Relaxed structures: HfSiO4

In HfSiO4, one Si atom in 8 was replaced by Al or Sb. All runs used one cell of 48 atoms, in which the atoms and the lattice relaxed.

Sb substituting for Si in HfSiO4 (I41/amd), 1 in 8, spin-polarized, relaxed in PBE:
{"group": "I-42m", "cell": {"a": 9.439, "c": 12.282}, "sites": [["Hf", "4c", 0, 0.5, 0], ["Hf", "4e", 0, 0, 0.2604], ["Hf", "8i", 0.247, 0.247, 0.3673], ["O", "8i", 0.0922, 0.0922, 0.4121], ["O", "8i", 0.0997, 0.0997, 0.883], ["O", "8i", 0.1574, 0.1574, 0.2151], ["O", "8i", 0.1592, 0.1592, 0.7035], ["O", "16j", 0.0874, 0.4044, 0.3395], ["O", "16j", 0.1515, 0.3353, 0.0308], ["Sb", "2a", 0, 0, 0], ["Si", "2b", 0, 0, 0.5], ["Si", "4d", 0, 0.5, 0.25], ["Si", "8i", 0.2463, 0.2463, 0.12]]}
